Relaxed structures from a DFT study of S on O's site in Ga2O3 (R-3c)

They can include metastable forms and reference structures, such as a clean host or a free molecule. Learned potentials proposed many of the starting structures, and made any amorphous part.

A periodic cell (Ga32O47S), relaxed in r2SCAN:
80
Lattice="-4.9855 -8.6352 0 -9.971 0 0 -4.9855 -2.8784 -8.9624" pbc="T T T"
Ga -14.936 -8.622 -8.679
Ga -9.979 -8.61 -8.68
Ga -12.468 -4.297 -8.653
Ga -7.494 -4.312 -8.696
O -13.974 -10.065 -7.852
O -8.993 -10.032 -7.914
O -11.711 -8.753 -7.852
O -16.685 -8.68 -7.885
O -9.22 -7.043 -7.853
O -6.501 -5.729 -7.859
O -14.229 -4.456 -7.889
O -11.651 -2.709 -7.909
O -6.754 -2.738 -7.867
O -14.199 -7.061 -7.839
O -11.494 -5.738 -7.821
O -9.212 -4.443 -7.849
Ga -5.041 -2.845 -7.113
Ga -12.467 -7.198 -7.013
Ga -7.483 -7.116 -7.021
Ga -9.951 -2.886 -7.018
Ga -17.308 -9.874 -6.535
Ga -12.484 -10.064 -6.427
Ga -9.961 -5.779 -6.435
Ga -14.948 -5.736 -6.423
O -15.636 -10.173 -5.633
O -10.774 -10.188 -5.609
O -13.223 -8.516 -5.597
O -8.234 -8.441 -5.626
O -15.932 -7.187 -5.607
O -10.947 -7.208 -5.596
O -13.219 -5.958 -5.58
O -8.234 -5.881 -5.607
O -10.651 -4.228 -5.571
O -5.791 -4.21 -5.602
S -13.359 -2.88 -5.602
O -8.452 -2.878 -5.601
Ga -9.962 -8.66 -4.787
Ga -14.95 -8.618 -4.77
Ga -7.498 -4.328 -4.781
Ga -12.323 -4.522 -4.676
Ga -12.47 -7.279 -4.181
Ga -7.481 -7.195 -4.191
Ga -9.952 -2.873 -4.182
Ga -5.041 -2.914 -4.097
O -6.509 -8.655 -3.383
O -14.206 -7.347 -3.352
O -9.213 -7.331 -3.368
O -6.728 -5.636 -3.353
O -8.989 -4.33 -3.355
O -9.215 -1.312 -3.354
O -11.485 -8.666 -3.349
O -11.704 -5.71 -3.319
O -4.008 -4.361 -3.293
O -11.651 -3.047 -3.295
O -6.752 -3.017 -3.339
O -4.26 -1.301 -3.317
Ga -2.498 -1.46 -2.551
Ga -9.952 -5.774 -2.528
Ga -4.994 -5.781 -2.524
Ga -7.494 -1.446 -2.51
Ga -14.974 -8.646 -1.953
Ga -9.973 -8.642 -1.94
Ga -12.472 -4.315 -1.897
Ga -7.484 -4.321 -1.941
O -13.233 -8.774 -1.13
O -8.235 -8.761 -1.128
O -10.72 -7.068 -1.126
O -5.756 -7.075 -1.134
O -13.447 -5.759 -1.12
O -8.459 -5.758 -1.122
O -10.719 -4.453 -1.119
O -5.754 -4.442 -1.109
O -8.235 -2.757 -1.117
O -3.264 -2.744 -1.114
O -10.964 -1.437 -1.129
O -5.979 -1.442 -1.113
Ga -12.47 -7.201 -0.346
Ga -7.484 -7.194 -0.304
Ga -9.973 -2.875 -0.306
Ga -5.003 -2.868 -0.289

A periodic cell (Ga32O47S, charge +2), relaxed in r2SCAN:
80
Lattice="-4.9855 -8.6352 0 -9.971 0 0 -4.9855 -2.8784 -8.9624" pbc="T T T"
Ga -12.534 -4.457 -8.761
Ga -10.049 -8.586 -8.708
Ga -7.524 -4.311 -8.715
Ga -14.966 -8.656 -8.637
O -9.074 -10.021 -8.008
O -9.24 -7.038 -7.861
O -6.518 -5.715 -7.866
O -14.269 -4.496 -7.926
O -6.792 -2.741 -7.885
O -14.016 -10.107 -7.825
O -11.747 -8.774 -7.845
O -16.735 -8.743 -7.822
O -14.223 -7.083 -7.825
O -11.507 -5.789 -7.844
O -9.239 -4.438 -7.848
O -11.877 -3.041 -7.539
Ga -5.064 -2.837 -7.202
Ga -7.513 -7.06 -7.053
Ga -12.479 -7.212 -7.003
Ga -9.867 -2.924 -6.906
Ga -12.436 -10.064 -6.43
Ga -14.935 -5.759 -6.43
Ga -9.969 -5.789 -6.43
Ga -17.162 -9.586 -6.211
S -12.928 -2.986 -6.225
O -15.54 -10.16 -5.576
O -10.646 -10.247 -5.637
O -13.168 -8.523 -5.572
O -8.294 -8.335 -5.567
O -15.93 -7.208 -5.615
O -10.94 -7.212 -5.584
O -13.199 -5.932 -5.582
O -8.213 -5.852 -5.616
O -5.676 -4.15 -5.618
O -8.396 -2.864 -5.568
O -10.586 -4.243 -5.504
Ga -9.99 -8.654 -4.752
Ga -7.453 -4.324 -4.794
Ga -14.877 -8.574 -4.716
Ga -12.306 -4.496 -4.647
Ga -12.434 -7.25 -4.175
Ga -7.49 -7.155 -4.153
Ga -9.908 -2.881 -4.104
Ga -5.098 -2.905 -4.124
O -4.185 -1.376 -3.476
O -6.509 -8.64 -3.41
O -6.704 -5.599 -3.384
O -3.977 -4.289 -3.437
O -11.675 -3.029 -3.354
O -11.452 -8.672 -3.342
O -14.17 -7.327 -3.338
O -9.23 -7.336 -3.307
O -11.699 -5.696 -3.294
O -8.972 -4.344 -3.324
O -6.768 -3.006 -3.345
O -9.208 -1.289 -3.321
Ga -4.974 -5.742 -2.566
Ga -2.495 -1.435 -2.558
Ga -9.962 -5.765 -2.494
Ga -7.491 -1.434 -2.528
Ga -14.979 -8.633 -1.924
Ga -10.008 -8.61 -1.902
Ga -12.47 -4.277 -1.914
Ga -7.503 -4.345 -1.944
O -8.267 -8.778 -1.154
O -5.798 -7.057 -1.18
O -13.49 -5.691 -1.173
O -13.222 -8.776 -1.091
O -8.498 -5.775 -1.104
O -10.756 -4.48 -1.097
O -5.763 -4.432 -1.147
O -8.28 -2.781 -1.148
O -3.284 -2.733 -1.138
O -10.988 -1.442 -1.147
O -5.992 -1.439 -1.103
O -10.81 -7.115 -1
Ga -7.511 -7.208 -0.318
Ga -12.6 -7.127 -0.331
Ga -10.025 -2.902 -0.31
Ga -5.007 -2.873 -0.291

A periodic cell (Ga32O47S, charge +4), relaxed in r2SCAN:
80
Lattice="-4.9855 -8.6352 0 -9.971 0 0 -4.9855 -2.8784 -8.9624" pbc="T T T"
Ga -14.944 -8.619 -8.694
Ga -7.473 -4.309 -8.689
Ga -9.986 -8.641 -8.631
Ga -12.463 -4.329 -8.634
O -16.703 -8.725 -7.928
O -9.148 -7.078 -7.922
O -14.234 -7.049 -7.874
O -9.203 -4.451 -7.946
O -6.785 -2.72 -7.867
O -8.974 -10.097 -7.79
O -13.987 -10.043 -7.849
O -11.706 -8.752 -7.82
O -11.483 -5.76 -7.813
O -6.47 -5.706 -7.849
O -11.736 -2.749 -7.779
O -14.163 -4.394 -7.742
Ga -12.519 -7.223 -7.061
Ga -9.936 -2.879 -7.098
Ga -5.102 -2.858 -7.128
Ga -7.405 -7.164 -7.043
Ga -17.362 -9.92 -6.57
Ga -9.781 -5.8 -6.627
Ga -12.472 -10.046 -6.434
Ga -14.976 -5.716 -6.424
O -8.155 -5.895 -5.653
O -10.434 -4.217 -5.681
O -15.741 -10.238 -5.62
O -10.666 -10.139 -5.635
O -13.239 -8.55 -5.565
O -8.23 -8.504 -5.637
O -15.93 -7.197 -5.626
O -10.942 -7.036 -5.584
O -13.304 -6.073 -5.604
O -5.666 -4.065 -5.584
O -8.395 -2.865 -5.633
Ga -11.814 -5.186 -5.097
Ga -15.019 -8.653 -4.79
Ga -9.952 -8.522 -4.787
Ga -7.476 -4.337 -4.806
S -12.915 -3.337 -4.503
Ga -9.829 -2.849 -4.273
Ga -7.475 -7.172 -4.211
Ga -12.61 -7.387 -4.078
Ga -5.317 -2.636 -4.134
O -3.993 -3.99 -3.479
O -11.791 -2.869 -3.464
O -11.503 -8.679 -3.357
O -6.539 -8.607 -3.362
O -9.218 -7.304 -3.387
O -6.721 -5.582 -3.396
O -9.032 -4.321 -3.378
O -9.271 -1.293 -3.357
O -4.276 -1.252 -3.362
O -14.298 -7.32 -3.32
O -11.771 -5.693 -3.29
O -6.891 -2.975 -3.327
Ga -9.959 -5.769 -2.53
Ga -7.57 -1.414 -2.453
Ga -2.567 -1.294 -2.457
Ga -5.109 -5.834 -2.445
Ga -15.01 -8.644 -1.935
Ga -10.024 -8.614 -1.942
Ga -7.536 -4.289 -1.938
Ga -12.462 -4.385 -1.786
O -13.513 -5.786 -1.153
O -10.724 -4.426 -1.163
O -5.749 -4.437 -1.183
O -3.244 -2.759 -1.19
O -13.27 -8.763 -1.104
O -8.288 -8.741 -1.115
O -10.751 -7.058 -1.122
O -5.773 -7.078 -1.066
O -8.474 -5.748 -1.135
O -8.266 -2.73 -1.077
O -10.987 -1.438 -1.121
O -6.008 -1.424 -1.116
Ga -4.997 -2.864 -0.389
Ga -12.478 -7.225 -0.34
Ga -7.521 -7.18 -0.298
Ga -9.985 -2.87 -0.286

A periodic cell (Ga32O47S, charge +1, atomic moments summing to 0.8 μB), relaxed in r2SCAN:
80
Lattice="-4.9855 -8.6352 0 -9.971 0 0 -4.9855 -2.8784 -8.9624" pbc="T T T"
Ga -14.934 -8.618 -8.669
Ga -9.994 -8.605 -8.688
Ga -12.472 -4.323 -8.674
Ga -7.508 -4.314 -8.705
O -9 -10.023 -7.905
O -16.694 -8.664 -7.896
O -9.222 -7.041 -7.857
O -6.494 -5.708 -7.851
O -14.22 -4.432 -7.86
O -6.782 -2.737 -7.877
O -13.987 -10.069 -7.848
O -11.717 -8.759 -7.845
O -14.2 -7.049 -7.831
O -11.494 -5.743 -7.825
O -9.22 -4.443 -7.85
O -11.694 -2.748 -7.841
Ga -5.077 -2.824 -7.151
Ga -12.465 -7.197 -7.009
Ga -7.487 -7.087 -7.027
Ga -9.943 -2.892 -7.002
Ga -17.266 -9.786 -6.504
Ga -12.486 -10.064 -6.43
Ga -9.967 -5.78 -6.437
Ga -14.942 -5.736 -6.411
S -13.253 -2.91 -5.721
O -15.623 -10.16 -5.626
O -10.738 -10.223 -5.616
O -13.21 -8.517 -5.59
O -8.238 -8.426 -5.619
O -15.933 -7.184 -5.607
O -10.946 -7.211 -5.592
O -13.211 -5.943 -5.572
O -8.237 -5.879 -5.606
O -10.651 -4.231 -5.557
O -5.773 -4.185 -5.592
O -8.449 -2.877 -5.597
Ga -9.962 -8.661 -4.795
Ga -14.937 -8.606 -4.756
Ga -7.509 -4.334 -4.778
Ga -12.298 -4.546 -4.625
Ga -12.461 -7.288 -4.175
Ga -7.48 -7.194 -4.181
Ga -9.942 -2.872 -4.171
Ga -5.106 -2.94 -4.107
O -11.465 -8.687 -3.356
O -6.506 -8.654 -3.385
O -9.217 -7.353 -3.355
O -6.725 -5.631 -3.358
O -4.213 -1.373 -3.425
O -14.197 -7.341 -3.347
O -11.703 -5.733 -3.287
O -8.993 -4.337 -3.347
O -4.002 -4.335 -3.346
O -11.659 -3.052 -3.313
O -6.785 -3.019 -3.334
O -9.216 -1.307 -3.347
Ga -2.487 -1.461 -2.553
Ga -9.949 -5.781 -2.516
Ga -4.991 -5.772 -2.533
Ga -7.502 -1.444 -2.507
Ga -14.975 -8.64 -1.949
Ga -9.983 -8.636 -1.944
Ga -12.463 -4.31 -1.883
Ga -7.493 -4.326 -1.936
O -8.247 -8.775 -1.154
O -13.23 -8.77 -1.117
O -10.736 -7.084 -1.092
O -5.762 -7.073 -1.134
O -8.468 -5.764 -1.119
O -13.461 -5.744 -1.134
O -10.717 -4.451 -1.113
O -5.755 -4.44 -1.123
O -8.241 -2.754 -1.108
O -3.266 -2.744 -1.123
O -10.964 -1.437 -1.126
O -5.968 -1.442 -1.126
Ga -12.495 -7.186 -0.336
Ga -7.495 -7.201 -0.314
Ga -9.979 -2.874 -0.299
Ga -5.004 -2.871 -0.292

A periodic cell (Ga32O47S, charge +3, atomic moments summing to 0.8 μB), relaxed in r2SCAN:
80
Lattice="-4.9855 -8.6352 0 -9.971 0 0 -4.9855 -2.8784 -8.9624" pbc="T T T"
Ga -14.955 -8.626 -8.707
Ga -9.973 -8.646 -8.656
Ga -7.483 -4.316 -8.684
Ga -12.472 -4.325 -8.645
O -13.975 -10.042 -7.859
O -16.697 -8.713 -7.917
O -14.235 -7.054 -7.891
O -9.171 -7.075 -7.896
O -6.469 -5.711 -7.854
O -9.206 -4.464 -7.915
O -6.78 -2.736 -7.864
O -8.973 -10.103 -7.779
O -11.688 -8.775 -7.812
O -11.502 -5.746 -7.777
O -11.708 -2.745 -7.804
O -14.155 -4.383 -7.723
Ga -12.509 -7.241 -7.06
Ga -9.91 -2.881 -7.103
Ga -5.108 -2.858 -7.102
Ga -7.43 -7.16 -7.045
Ga -17.342 -9.912 -6.561
Ga -9.831 -5.826 -6.557
Ga -12.439 -10.066 -6.419
Ga -14.982 -5.732 -6.442
O -15.65 -10.195 -5.66
O -10.645 -10.229 -5.586
O -13.208 -8.556 -5.576
O -8.234 -8.492 -5.627
O -15.935 -7.194 -5.625
O -10.96 -7.109 -5.579
O -13.309 -6.075 -5.615
O -8.167 -5.894 -5.643
O -10.461 -4.231 -5.65
O -5.66 -4.125 -5.563
O -8.386 -2.883 -5.638
Ga -12.002 -4.977 -5.11
Ga -14.975 -8.614 -4.782
Ga -9.963 -8.598 -4.776
Ga -7.466 -4.339 -4.789
S -12.849 -2.979 -4.848
Ga -9.826 -2.841 -4.277
Ga -7.492 -7.179 -4.201
Ga -12.541 -7.344 -4.118
Ga -5.164 -2.835 -4.029
O -11.835 -2.782 -3.58
O -6.528 -8.61 -3.369
O -9.239 -7.31 -3.381
O -11.77 -5.639 -3.367
O -6.758 -5.604 -3.37
O -9.035 -4.306 -3.373
O -9.255 -1.298 -3.356
O -11.498 -8.679 -3.348
O -14.251 -7.336 -3.335
O -6.848 -2.994 -3.324
O -4.273 -1.277 -3.322
O -4.131 -4.243 -3.196
Ga -5.068 -5.792 -2.51
Ga -9.988 -5.75 -2.548
Ga -7.545 -1.427 -2.472
Ga -2.558 -1.288 -2.436
Ga -14.989 -8.621 -1.94
Ga -10.019 -8.61 -1.932
Ga -12.562 -4.371 -1.912
Ga -7.53 -4.303 -1.929
O -10.79 -4.408 -1.219
O -3.234 -2.732 -1.164
O -13.258 -8.77 -1.099
O -8.287 -8.727 -1.096
O -5.773 -7.067 -1.092
O -10.763 -7.048 -1.137
O -13.5 -5.802 -1.114
O -8.496 -5.742 -1.132
O -5.788 -4.441 -1.097
O -8.271 -2.734 -1.08
O -10.972 -1.428 -1.13
O -6 -1.431 -1.106
Ga -4.991 -2.869 -0.353
Ga -12.48 -7.217 -0.331
Ga -7.513 -7.166 -0.297
Ga -10.006 -2.894 -0.323

A periodic cell (Ga32O47S, charge +6), relaxed in r2SCAN:
80
Lattice="-4.9855 -8.6352 0 -9.971 0 0 -4.9855 -2.8784 -8.9624" pbc="T T T"
Ga -12.45 -4.366 -8.755
Ga -14.944 -8.586 -8.704
Ga -7.515 -4.285 -8.723
Ga -9.927 -8.745 -8.589
O -11.631 -2.78 -7.992
O -14.013 -10.072 -7.925
O -16.741 -8.65 -7.944
O -6.485 -5.677 -7.945
O -14.121 -4.506 -7.907
O -6.814 -2.685 -7.902
O -8.978 -10.241 -7.766
O -11.683 -8.756 -7.819
O -14.216 -7.054 -7.836
O -11.476 -5.724 -7.839
O -9.176 -4.489 -7.806
O -9.213 -7.162 -7.75
Ga -5.122 -3.081 -7.338
Ga -12.476 -7.161 -7.055
Ga -7.419 -7.03 -7.121
Ga -9.929 -2.908 -7.048
Ga -17.192 -10.021 -6.813
Ga -12.611 -10.022 -6.558
Ga -14.947 -5.768 -6.424
Ga -9.94 -5.681 -6.324
O -5.662 -4.118 -5.803
O -15.723 -10.217 -5.706
O -13.215 -8.495 -5.604
O -16.026 -7.242 -5.649
O -11.037 -7.044 -5.627
O -8.2 -5.956 -5.589
O -13.253 -5.85 -5.573
O -10.784 -4.148 -5.611
O -8.426 -2.86 -5.647
O -10.526 -10.064 -5.441
O -8.385 -9.135 -5.426
S -4.131 -1.83 -5.06
Ga -7.305 -4.219 -4.851
Ga -14.999 -8.669 -4.826
Ga -10.179 -8.231 -4.631
Ga -12.41 -4.445 -4.631
Ga -12.596 -7.188 -4.184
Ga -9.96 -2.915 -4.227
Ga -7.385 -7.066 -4.117
O -4.154 -1.586 -3.526
O -6.535 -8.614 -3.41
O -14.263 -7.361 -3.374
O -9.153 -7.363 -3.355
O -6.656 -5.531 -3.381
O -8.973 -4.339 -3.433
O -11.736 -3.007 -3.435
O -6.742 -2.96 -3.397
O -9.285 -1.312 -3.424
O -11.478 -8.584 -3.311
O -11.72 -5.684 -3.316
O -3.978 -4.377 -3.322
Ga -9.952 -5.711 -2.559
Ga -5.068 -3.035 -2.59
Ga -7.571 -1.43 -2.638
Ga -4.981 -5.833 -2.51
Ga -2.328 -1.444 -2.508
Ga -14.953 -8.633 -1.987
Ga -7.558 -4.307 -1.996
Ga -12.449 -4.376 -1.882
Ga -9.996 -8.555 -1.802
O -5.79 -1.569 -1.3
O -13.192 -8.812 -1.195
O -8.232 -8.807 -1.199
O -8.46 -5.754 -1.163
O -10.707 -4.424 -1.16
O -5.728 -4.318 -1.223
O -3.368 -2.798 -1.22
O -8.226 -2.729 -1.173
O -5.726 -7.063 -1.101
O -10.719 -7 -1.139
O -13.492 -5.793 -1.079
O -10.946 -1.412 -1.124
Ga -12.462 -7.239 -0.494
Ga -7.487 -7.172 -0.373
Ga -9.946 -2.878 -0.331
Ga -4.97 -2.949 -0.03

A periodic cell (Ga32O47S, charge +5, atomic moments summing to 0.8 μB), relaxed in r2SCAN:
80
Lattice="-4.9855 -8.6352 0 -9.971 0 0 -4.9855 -2.8784 -8.9624" pbc="T T T"
Ga -14.938 -8.597 -8.699
Ga -10.006 -8.612 -8.688
Ga -12.473 -4.321 -8.655
Ga -7.525 -4.33 -8.462
O -16.72 -8.598 -8.006
O -8.996 -10.094 -7.875
O -9.232 -7.059 -7.859
O -14.22 -7.037 -7.867
O -11.715 -2.712 -7.862
O -14.013 -10.033 -7.825
O -11.707 -8.775 -7.819
O -11.494 -5.748 -7.845
O -6.475 -5.722 -7.809
O -9.267 -4.457 -7.801
O -6.803 -2.717 -7.819
O -14.144 -4.387 -7.73
Ga -5.082 -2.862 -7.158
Ga -12.483 -7.204 -7.056
Ga -9.977 -2.859 -7.067
Ga -7.503 -7.112 -7.024
Ga -17.359 -9.855 -6.812
Ga -12.468 -10.079 -6.414
Ga -14.972 -5.79 -6.429
Ga -10.015 -5.753 -6.448
O -15.772 -10.161 -5.651
O -10.596 -10.299 -5.58
O -13.207 -8.553 -5.579
O -8.257 -8.59 -5.638
O -15.978 -7.227 -5.593
O -10.997 -7.173 -5.602
O -13.268 -6.001 -5.622
O -8.283 -5.948 -5.601
O -5.729 -4.193 -5.621
O -8.464 -2.921 -5.636
O -10.796 -4.165 -5.545
Ga -10.011 -8.583 -4.878
Ga -14.949 -8.619 -4.775
Ga -7.512 -4.411 -4.793
Ga -12.399 -4.673 -4.731
S -12.61 -2.012 -4.531
Ga -12.466 -7.342 -4.167
Ga -7.471 -7.219 -4.16
Ga -5.197 -3.05 -4.173
Ga -9.802 -2.903 -4.234
O -3.863 -1.638 -3.579
O -3.928 -4.308 -3.463
O -11.699 -2.758 -3.461
O -11.391 -8.748 -3.386
O -14.208 -7.354 -3.358
O -9.223 -7.445 -3.369
O -6.728 -5.631 -3.383
O -8.995 -4.365 -3.385
O -9.236 -1.318 -3.379
O -6.55 -8.667 -3.3
O -11.732 -5.697 -3.303
O -6.816 -3.038 -3.347
Ga -9.955 -5.777 -2.561
Ga -5.018 -5.782 -2.55
Ga -7.504 -1.465 -2.513
Ga -2.417 -1.266 -2.1
Ga -14.927 -8.605 -1.943
Ga -10.059 -8.542 -1.866
Ga -7.497 -4.322 -1.917
Ga -12.514 -4.362 -1.813
O -13.196 -8.788 -1.154
O -13.518 -5.776 -1.155
O -10.737 -4.363 -1.227
O -5.733 -4.441 -1.167
O -5.927 -1.442 -1.166
O -5.77 -7.071 -1.112
O -10.765 -6.994 -1.134
O -8.491 -5.756 -1.137
O -8.235 -2.735 -1.101
O -3.224 -2.735 -1.096
O -8.354 -8.724 -1.022
O -10.887 -1.357 -0.981
Ga -12.504 -7.201 -0.457
Ga -7.497 -7.153 -0.274
Ga -9.959 -2.882 -0.292
Ga -5.013 -2.882 -0.298

A periodic cell (Ga32O47S, charge +6), relaxed in r2SCAN:
80
Lattice="-4.9855 -8.6352 0 -9.971 0 0 -4.9855 -2.8784 -8.9624" pbc="T T T"
Ga -10.053 -8.431 -8.834
Ga -14.917 -8.606 -8.693
Ga -12.418 -4.347 -8.684
Ga -7.541 -4.299 -8.671
Ga -5.036 -2.96 -8.597
O -14.174 -4.524 -7.963
O -13.98 -10.058 -7.877
O -16.764 -8.742 -7.943
O -11.643 -8.742 -7.877
O -14.157 -7.065 -7.889
O -6.497 -5.714 -7.931
O -11.727 -2.703 -7.889
O -6.756 -2.727 -7.906
O -9.218 -7.065 -7.831
O -11.465 -5.737 -7.817
O -9.214 -4.427 -7.799
Ga -7.463 -7.115 -7.061
O -9.165 -10.767 -7.012
Ga -12.432 -7.193 -7.024
Ga -9.974 -2.857 -7.031
Ga -14.885 -5.741 -6.574
Ga -12.511 -10.07 -6.537
Ga -17.29 -9.926 -6.546
Ga -9.953 -5.726 -6.309
O -5.653 -3.92 -5.83
O -13.161 -8.482 -5.656
O -8.224 -8.528 -5.654
O -15.911 -7.124 -5.7
O -15.69 -10.18 -5.65
O -10.926 -7.188 -5.569
O -13.22 -5.801 -5.619
O -8.169 -5.831 -5.615
O -10.76 -4.142 -5.592
O -8.433 -2.852 -5.625
S -4.798 -2.659 -5.649
O -10.827 -10.185 -5.46
Ga -14.918 -8.575 -4.94
Ga -7.472 -4.246 -4.752
Ga -9.895 -8.544 -4.701
Ga -12.365 -4.433 -4.624
Ga -12.406 -7.229 -4.215
Ga -7.422 -7.127 -4.242
Ga -9.957 -2.85 -4.215
O -6.442 -8.576 -3.448
O -14.152 -7.301 -3.433
O -9.142 -7.296 -3.385
O -6.642 -5.586 -3.4
O -8.958 -4.278 -3.387
O -3.936 -4.308 -3.363
O -11.703 -2.962 -3.384
O -6.66 -3.019 -3.374
O -9.171 -1.268 -3.439
O -4.166 -1.251 -3.351
O -11.473 -8.618 -3.288
O -11.69 -5.657 -3.308
Ga -4.91 -5.766 -2.665
Ga -4.91 -2.839 -2.725
Ga -9.906 -5.735 -2.578
Ga -7.475 -1.472 -2.647
Ga -2.407 -1.343 -2.587
Ga -14.907 -8.602 -2.227
Ga -7.496 -4.301 -1.97
Ga -9.901 -8.585 -1.947
Ga -12.409 -4.324 -1.887
O -5.675 -4.313 -1.251
O -10.625 -7.036 -1.152
O -8.409 -5.733 -1.154
O -10.687 -4.451 -1.15
O -3.367 -2.761 -1.228
O -8.178 -2.675 -1.196
O -5.871 -1.494 -1.219
O -8.179 -8.782 -1.147
O -13.473 -5.771 -1.093
O -10.846 -1.337 -1.107
O -5.641 -7.178 -0.954
O -13.4 -8.635 -0.911
Ga -12.314 -7.152 -0.462
Ga -9.915 -2.917 -0.384
Ga -7.513 -7.178 -0.332
Ga -4.977 -2.816 -0.067

A periodic cell (Ga32O47S, charge +4), relaxed in r2SCAN:
80
Lattice="-4.9855 -8.6352 0 -9.971 0 0 -4.9855 -2.8784 -8.9624" pbc="T T T"
Ga -14.952 -8.602 -8.707
Ga -9.988 -8.624 -8.654
Ga -12.478 -4.308 -8.636
Ga -7.528 -4.324 -8.568
O -13.971 -10.043 -7.9
O -16.711 -8.634 -7.945
O -14.224 -7.045 -7.884
O -9.242 -7.032 -7.882
O -6.79 -2.73 -7.856
O -8.967 -10.076 -7.785
O -11.7 -8.779 -7.824
O -11.507 -5.743 -7.838
O -6.495 -5.721 -7.843
O -9.263 -4.438 -7.841
O -11.72 -2.701 -7.82
O -14.168 -4.39 -7.739
Ga -12.487 -7.214 -7.055
Ga -5.082 -2.853 -7.15
Ga -9.951 -2.834 -7.087
Ga -7.527 -7.104 -7.031
Ga -17.272 -9.824 -6.609
Ga -14.993 -5.789 -6.457
Ga -10.022 -5.73 -6.459
Ga -12.455 -10.085 -6.432
O -15.565 -10.134 -5.719
O -8.256 -8.452 -5.658
O -8.428 -2.929 -5.656
O -10.622 -10.309 -5.587
O -13.176 -8.552 -5.584
O -15.965 -7.205 -5.608
O -10.989 -7.169 -5.6
O -13.298 -6.027 -5.635
O -8.293 -5.901 -5.627
O -10.807 -4.171 -5.554
O -5.73 -4.199 -5.613
Ga -9.994 -8.6 -4.898
Ga -14.931 -8.601 -4.781
Ga -12.448 -4.709 -4.756
Ga -7.535 -4.405 -4.795
S -12.77 -2.408 -4.678
Ga -9.818 -2.849 -4.292
Ga -12.448 -7.358 -4.161
Ga -7.49 -7.224 -4.198
Ga -5.227 -3.129 -4.125
O -3.884 -1.712 -3.718
O -11.697 -2.725 -3.521
O -11.381 -8.76 -3.379
O -6.519 -8.643 -3.356
O -9.238 -7.435 -3.368
O -6.756 -5.64 -3.384
O -4.013 -4.406 -3.351
O -9.029 -4.329 -3.4
O -9.209 -1.314 -3.359
O -14.187 -7.362 -3.349
O -11.755 -5.694 -3.317
O -6.84 -3.041 -3.331
Ga -9.972 -5.755 -2.582
Ga -5.052 -5.821 -2.516
Ga -7.503 -1.459 -2.486
Ga -2.407 -1.28 -2.258
Ga -14.917 -8.622 -1.953
Ga -10.068 -8.527 -1.86
Ga -7.514 -4.323 -1.922
Ga -12.556 -4.393 -1.821
O -8.506 -5.758 -1.16
O -10.769 -4.379 -1.227
O -3.24 -2.725 -1.161
O -5.933 -1.437 -1.161
O -13.2 -8.78 -1.115
O -8.325 -8.754 -1.11
O -5.766 -7.092 -1.107
O -10.79 -6.994 -1.125
O -13.521 -5.806 -1.094
O -5.767 -4.454 -1.141
O -8.245 -2.736 -1.09
O -10.921 -1.38 -1.044
Ga -12.504 -7.208 -0.323
Ga -7.504 -7.164 -0.306
Ga -9.981 -2.886 -0.316
Ga -5.018 -2.888 -0.313

A periodic cell (Ga32O47S, charge +3, atomic moments summing to 0.8 μB), relaxed in r2SCAN:
80
Lattice="-4.9855 -8.6352 0 -9.971 0 0 -4.9855 -2.8784 -8.9624" pbc="T T T"
Ga -9.976 -8.556 -8.737
Ga -12.427 -4.355 -8.729
Ga -7.522 -4.302 -8.694
Ga -14.957 -8.621 -8.648
O -8.959 -9.979 -7.985
O -13.985 -10.071 -7.854
O -16.709 -8.719 -7.875
O -11.687 -8.744 -7.88
O -6.535 -5.749 -7.942
O -14.168 -4.529 -7.949
O -6.755 -2.709 -7.901
O -14.202 -7.059 -7.841
O -9.231 -7.05 -7.819
O -11.49 -5.745 -7.811
O -9.219 -4.421 -7.805
Ga -4.95 -2.89 -7.801
O -11.777 -2.762 -7.828
Ga -12.464 -7.203 -7.02
Ga -7.481 -7.14 -7.023
Ga -10.01 -2.851 -7.018
Ga -12.486 -10.088 -6.493
Ga -17.444 -9.947 -6.526
Ga -14.965 -5.767 -6.471
Ga -9.977 -5.747 -6.323
O -5.867 -4.287 -5.709
O -15.762 -10.2 -5.638
O -10.67 -10.133 -5.557
O -13.19 -8.516 -5.625
O -8.259 -8.479 -5.604
O -15.947 -7.188 -5.636
O -10.964 -7.198 -5.57
O -8.233 -5.868 -5.585
O -13.236 -5.834 -5.606
O -10.78 -4.172 -5.581
O -8.462 -2.852 -5.607
S -4.567 -2.686 -5.597
Ga -14.961 -8.631 -4.848
Ga -7.467 -4.275 -4.752
Ga -9.938 -8.562 -4.676
Ga -12.402 -4.454 -4.619
Ga -12.451 -7.244 -4.19
Ga -7.462 -7.147 -4.203
Ga -9.99 -2.871 -4.211
O -6.485 -8.596 -3.399
O -14.186 -7.35 -3.406
O -8.999 -4.295 -3.375
O -11.757 -3.001 -3.4
O -9.253 -1.299 -3.403
O -11.473 -8.639 -3.325
O -9.189 -7.304 -3.334
O -11.699 -5.677 -3.321
O -6.719 -5.603 -3.336
O -3.975 -4.372 -3.333
O -6.736 -2.971 -3.345
O -4.196 -1.256 -3.293
Ga -4.964 -2.883 -2.8
Ga -4.982 -5.832 -2.581
Ga -7.55 -1.414 -2.574
Ga -2.431 -1.373 -2.558
Ga -9.948 -5.741 -2.533
Ga -14.96 -8.627 -2.037
Ga -7.517 -4.314 -1.954
Ga -9.955 -8.587 -1.898
Ga -12.445 -4.339 -1.889
O -13.465 -5.749 -1.153
O -5.705 -4.308 -1.222
O -3.385 -2.768 -1.227
O -8.235 -2.737 -1.155
O -5.892 -1.504 -1.181
O -13.238 -8.77 -1.127
O -8.218 -8.761 -1.109
O -10.717 -7.055 -1.098
O -5.736 -7.063 -1.137
O -8.472 -5.731 -1.119
O -10.72 -4.451 -1.146
O -10.956 -1.418 -1.135
Ga -12.455 -7.171 -0.368
Ga -7.497 -7.158 -0.342
Ga -9.973 -2.902 -0.348
Ga -4.989 -2.856 -0.081
